Relaxed structures: HgZn7SeTe7

In HgZn7SeTe7, one Te atom in 14 (site 3 of 7) was replaced by Sb, I or Bi. All runs used one cell of 32 atoms, in which the atoms and the lattice relaxed.

Sb substituting for Te (site 3 of 7) in HgZn7SeTe7 (Pm), 1 in 14, spin-polarized, relaxed in r2SCAN:
32
Lattice="7.422 -4.3084 0.0079 -7.422 -4.3084 -0.0079 -0.0149 4.3084 -14.268" pbc="T T T"
Zn -1.121 0.001 -14.261
Zn 6.301 -0.001 -14.253
Te -4.976 -2.154 -11.669
Te -1.239 -4.309 -11.603
Te 2.44 -2.154 -11.647
Te -1.239 0.001 -11.603
Zn 1.236 -4.318 -10.723
Zn -2.497 -2.154 -10.718
Zn 4.925 -2.154 -10.71
Zn 1.236 0.009 -10.723
Te 1.258 -4.314 -8.092
Te 1.258 0.006 -8.092
Te -2.496 -2.154 -8.043
Te 4.906 -2.154 -8.046
Zn -1.216 -4.318 -7.208
Zn -1.216 0.009 -7.208
Zn -4.988 -2.154 -7.122
Zn 2.419 -2.154 -7.082
Te -1.083 -4.356 -4.562
Te -1.083 0.047 -4.562
Sb 2.191 -2.154 -4.495
Te -5.097 -2.154 -4.443
Hg -2.461 -2.154 -3.581
Hg 4.734 -2.154 -3.572
Zn 1.289 -4.292 -3.328
Zn 1.289 -0.016 -3.328
Se -6.164 -4.299 -0.852
Te -2.435 -6.463 -0.776
Se 1.258 -4.317 -0.844
Te -2.445 -2.154 -0.778
Zn 2.402 -2.154 -0.055
Zn 2.391 -6.463 -0.038

Sb substituting for Te (site 3 of 7) in HgZn7SeTe7 (Pm), 1 in 14, spin-polarized, relaxed in PBEsol:
32
Lattice="7.3579 -4.2751 0.0064 -7.3579 -4.2751 -0.0064 -0.012 4.2751 -14.1551" pbc="T T T"
Zn -1.112 0.001 -14.149
Zn 6.246 -0.001 -14.143
Te -4.931 -2.138 -11.578
Te 2.42 -2.138 -11.553
Te -1.23 -4.276 -11.511
Te -1.23 0.001 -11.511
Zn 1.227 -4.286 -10.641
Zn -2.474 -2.138 -10.63
Zn 4.884 -2.138 -10.624
Zn 1.227 0.011 -10.641
Te 1.251 -4.281 -8.031
Te -2.474 -2.138 -7.977
Te 4.866 -2.138 -7.982
Te 1.251 0.006 -8.031
Zn -1.203 -4.284 -7.15
Zn -4.944 -2.138 -7.06
Zn -1.203 0.009 -7.15
Zn 2.399 -2.138 -7.034
Te -1.067 -4.326 -4.525
Sb 2.162 -2.138 -4.466
Te -1.067 0.051 -4.525
Te -5.058 -2.138 -4.406
Hg -2.437 -2.138 -3.562
Hg 4.697 -2.138 -3.55
Zn 1.283 -4.26 -3.291
Zn 1.283 -0.015 -3.291
Te -2.416 -6.413 -0.777
Se -6.109 -4.266 -0.836
Se 1.249 -4.284 -0.829
Te -2.425 -2.138 -0.779
Zn 2.381 -2.138 -0.058
Zn 2.373 -6.413 -0.036

I substituting for Te (site 3 of 7) in HgZn7SeTe7 (Pm), 1 in 14, relaxed in r2SCAN:
32
Lattice="7.5149 -4.349 -0.0162 -7.5149 -4.349 0.0162 0.0309 4.349 -14.2511" pbc="T T T"
Zn -1.119 -0.012 -14.219
Zn 6.396 0.012 -14.235
Te -5.001 -2.174 -11.651
Te -1.191 -4.344 -11.557
Te 2.515 -2.174 -11.628
Te -1.191 -0.005 -11.557
Zn 5.039 -2.174 -10.764
Zn 1.315 -4.355 -10.724
Zn -2.492 -2.174 -10.746
Zn 1.315 0.006 -10.724
Te 1.322 -4.365 -8.065
Te -2.495 -2.174 -8.062
Te 5.077 -2.174 -8.069
Te 1.322 0.016 -8.065
Zn 2.555 -2.174 -7.339
Zn -1.185 -4.328 -7.244
Zn -1.185 -0.021 -7.244
Zn -4.979 -2.174 -7.11
Te -1.133 -4.229 -4.604
Te -1.133 -0.12 -4.604
Te -5.198 -2.174 -4.44
I 2.414 -2.174 -4.449
Hg -2.619 -2.174 -3.368
Hg 5.383 -2.174 -3.432
Zn 1.118 -4.466 -3.338
Zn 1.118 0.117 -3.338
Se 1.216 -4.357 -0.877
Se -6.299 -4.341 -0.861
Te -2.542 -6.523 -0.673
Te -2.527 -2.174 -0.616
Zn 2.336 -6.523 -0.059
Zn 2.312 -2.174 -0.102

I substituting for Te (site 3 of 7) in HgZn7SeTe7 (Pm), 1 in 14, relaxed in PBEsol:
32
Lattice="7.4624 -4.3161 -0.0117 -7.4624 -4.3161 0.0117 0.0224 4.3161 -14.0996" pbc="T T T"
Zn -1.111 -0.013 -14.076
Zn 6.352 0.013 -14.087
Te -4.968 -2.158 -11.524
Te 2.492 -2.158 -11.499
Te -1.188 -4.311 -11.435
Te -1.188 -0.005 -11.435
Zn 4.996 -2.158 -10.652
Zn 1.299 -4.322 -10.607
Zn -2.477 -2.158 -10.637
Zn 1.299 0.006 -10.607
Te 1.303 -4.334 -7.972
Te -2.484 -2.158 -7.976
Te 5.029 -2.158 -7.978
Te 1.303 0.018 -7.972
Zn -1.187 -4.298 -7.176
Zn 2.525 -2.158 -7.242
Zn -1.187 -0.018 -7.176
Zn -4.949 -2.158 -7.04
Te -1.127 -4.199 -4.551
Te -1.127 -0.117 -4.551
Te -5.161 -2.158 -4.394
I 2.379 -2.158 -4.395
Hg 5.285 -2.158 -3.433
Zn 1.116 -4.428 -3.296
Hg -2.603 -2.158 -3.341
Zn 1.116 0.112 -3.296
Se 1.219 -4.322 -0.855
Se -6.243 -4.31 -0.843
Te -2.515 -6.474 -0.686
Te -2.505 -2.158 -0.608
Zn 2.327 -6.474 -0.056
Zn 2.314 -2.158 -0.098

Bi substituting for Te (site 3 of 7) in HgZn7SeTe7 (Pm), 1 in 14, spin-polarized, relaxed in r2SCAN:
32
Lattice="7.4272 -4.319 0.0035 -7.4272 -4.319 -0.0035 -0.0065 4.319 -14.3077" pbc="T T T"
Zn -1.123 -0.003 -14.292
Zn 6.304 0.003 -14.288
Te -4.972 -2.16 -11.706
Te 2.449 -2.16 -11.668
Te -1.238 -4.318 -11.633
Te -1.238 -0.002 -11.633
Zn 1.241 -4.335 -10.765
Zn 1.241 0.016 -10.765
Zn -2.493 -2.16 -10.743
Zn 4.943 -2.16 -10.746
Te 1.264 -4.338 -8.132
Te -2.486 -2.16 -8.063
Te 4.942 -2.16 -8.081
Te 1.264 0.019 -8.132
Zn -1.205 -4.323 -7.224
Zn 2.44 -2.16 -7.204
Zn -1.205 0.004 -7.224
Zn -4.978 -2.16 -7.14
Te -1.078 -4.36 -4.573
Te -1.078 0.041 -4.573
Te -5.083 -2.16 -4.453
Bi 2.139 -2.16 -4.546
Hg -2.45 -2.16 -3.574
Hg 4.755 -2.16 -3.586
Zn 1.271 -4.36 -3.299
Zn 1.271 0.041 -3.299
Te -2.438 -6.479 -0.776
Se -6.172 -4.302 -0.828
Se 1.255 -4.336 -0.824
Te -2.446 -2.16 -0.77
Zn 2.408 -2.16 -0.059
Zn 2.398 -6.479 -0.018

Bi substituting for Te (site 3 of 7) in HgZn7SeTe7 (Pm), 1 in 14, spin-polarized, relaxed in PBEsol:
32
Lattice="7.3617 -4.2859 0.0022 -7.3617 -4.2859 -0.0022 -0.0041 4.2859 -14.1956" pbc="T T T"
Zn -1.115 -0.004 -14.181
Zn 6.247 0.004 -14.179
Te -4.924 -2.143 -11.615
Te 2.43 -2.143 -11.572
Te -1.23 -4.283 -11.544
Te -1.23 -0.002 -11.544
Zn 1.231 -4.304 -10.684
Zn -2.47 -2.143 -10.654
Zn 4.902 -2.143 -10.66
Zn 1.231 0.018 -10.684
Te 1.257 -4.307 -8.072
Te 1.257 0.021 -8.072
Te -2.462 -2.143 -7.996
Te 4.906 -2.143 -8.017
Zn -1.19 -4.288 -7.162
Zn 2.423 -2.143 -7.162
Zn -1.19 0.002 -7.162
Zn -4.933 -2.143 -7.078
Te -1.064 -4.335 -4.533
Bi 2.094 -2.143 -4.523
Te -1.064 0.049 -4.533
Te -5.04 -2.143 -4.417
Hg -2.423 -2.143 -3.556
Hg 4.7 -2.143 -3.569
Zn 1.267 -4.33 -3.259
Zn 1.267 0.044 -3.259
Te -2.417 -6.429 -0.782
Se -6.115 -4.268 -0.808
Se 1.247 -4.303 -0.806
Te -2.424 -2.143 -0.772
Zn 2.389 -2.143 -0.062
Zn 2.381 -6.429 -0.014
